Relaxed structures: La2PdNiSb2

Films of La2PdNiSb2 with (11-20) faces were cut to different thicknesses. Each has the bulk's composition, and bare surfaces. The in-plane lattice was held at the bulk's, and all atoms relaxed.

The (11-20) surface of La2PdNiSb2 (P-6m2), 4.5 Å film, relaxed in r2SCAN (VASP):
12
Lattice="8.3494 0 0 0 7.8476 0 0 0 15.2481" pbc="T T F"
Sb 4.175 1.433 6.149
Sb 0 6.494 6.214
Pd 4.175 6.6 6.696
La 2.11 3.985 6.918
La 6.239 3.985 6.918
Ni 0 1.046 6.995
La 2.11 0.061 8.33
La 6.239 0.061 8.33
Ni 0 4.97 8.254
Pd 4.175 2.676 8.552
Sb 0 2.57 9.034
Sb 4.175 5.357 9.099

The (11-20) surface of La2PdNiSb2 (P-6m2), 4.5 Å film, relaxed in PBEsol (VASP):
12
Lattice="8.1538 0 0 0 7.7872 0 0 0 15.2481" pbc="T T F"
Sb 4.077 1.379 6.147
Sb 0 6.477 6.211
Pd 4.077 6.515 6.716
La 2.057 3.948 6.903
La 6.097 3.948 6.903
Ni 0 1.094 6.979
La 2.057 0.054 8.345
La 6.097 0.054 8.345
Ni 0 4.988 8.269
Pd 4.077 2.622 8.532
Sb 0 2.584 9.037
Sb 4.077 5.272 9.101

The (11-20) surface of La2PdNiSb2 (P-6m2), 6.7 Å film, relaxed in r2SCAN (VASP):
18
Lattice="8.3494 0 0 0 7.8476 0 0 0 17.4962" pbc="T T F"
Sb 4.175 1.498 6.212
Sb 0 6.412 6.448
La 2.09 3.961 6.639
La 6.26 3.961 6.639
Pd 4.175 6.731 6.739
Ni 0 1.015 6.984
La 2.08 0.036 8.748
La 6.269 0.036 8.748
Pd 4.175 2.477 8.748
Sb 0 2.731 8.748
Sb 4.175 5.121 8.748
Ni 0 5.225 8.748
Ni 0 1.015 10.512
Pd 4.175 6.731 10.757
La 2.09 3.961 10.857
La 6.26 3.961 10.857
Sb 0 6.412 11.048
Sb 4.175 1.498 11.285

The (11-20) surface of La2PdNiSb2 (P-6m2), 6.7 Å film, relaxed in PBEsol (VASP):
18
Lattice="8.1538 0 0 0 7.7872 0 0 0 17.4962" pbc="T T F"
Sb 4.077 1.455 6.24
Sb 0 6.387 6.451
La 2.039 3.928 6.646
La 6.115 3.928 6.646
Pd 4.077 6.647 6.733
Ni 0 1.042 6.971
La 2.032 0.031 8.748
La 6.121 0.031 8.748
Pd 4.077 2.447 8.748
Sb 0 2.727 8.748
Sb 4.077 5.069 8.748
Ni 0 5.22 8.748
Ni 0 1.042 10.525
Pd 4.077 6.647 10.763
La 2.039 3.928 10.85
La 6.115 3.928 10.85
Sb 0 6.387 11.046
Sb 4.077 1.455 11.257

The (11-20) surface of La2PdNiSb2 (P-6m2), 9.0 Å film, relaxed in r2SCAN (VASP):
24
Lattice="8.3494 0 0 0 7.8476 0 0 0 19.7443" pbc="T T F"
Sb 4.175 1.509 6.125
Sb 0 6.445 6.346
Pd 4.175 6.734 6.678
La 2.046 3.943 6.77
La 6.303 3.943 6.77
Ni 0 1.046 6.994
La 2.108 0.032 8.518
La 6.242 0.032 8.518
Ni 0 5.171 8.626
Pd 4.175 2.548 8.652
Sb 4.175 5.192 8.803
Sb 0 2.641 8.943
Sb 0 6.565 10.801
Sb 4.175 1.269 10.942
Ni 0 1.248 11.118
Pd 4.175 6.472 11.092
La 2.108 3.956 11.227
La 6.242 3.956 11.227
Ni 0 4.97 12.751
La 2.046 0.02 12.975
La 6.303 0.02 12.975
Pd 4.175 2.81 13.066
Sb 0 2.521 13.398
Sb 4.175 5.433 13.62

The (11-20) surface of La2PdNiSb2 (P-6m2), 9.0 Å film, relaxed in PBEsol (VASP):
24
Lattice="8.1538 0 0 0 7.7872 0 0 0 19.7443" pbc="T T F"
Sb 4.077 1.461 6.152
Sb 0 6.416 6.355
Pd 4.077 6.649 6.695
La 1.999 3.91 6.785
La 6.154 3.91 6.785
Ni 0 1.075 6.99
La 2.055 0.026 8.532
La 6.099 0.026 8.532
Pd 4.077 2.529 8.646
Ni 0 5.154 8.63
Sb 4.077 5.148 8.828
Sb 0 2.633 8.954
Sb 0 6.527 10.79
Sb 4.077 1.254 10.917
Ni 0 1.26 11.114
Pd 4.077 6.422 11.098
La 2.055 3.92 11.212
La 6.099 3.92 11.212
Ni 0 4.969 12.754
La 1.999 0.016 12.959
La 6.154 0.016 12.959
Pd 4.077 2.755 13.049
Sb 0 2.523 13.389
Sb 4.077 5.355 13.593
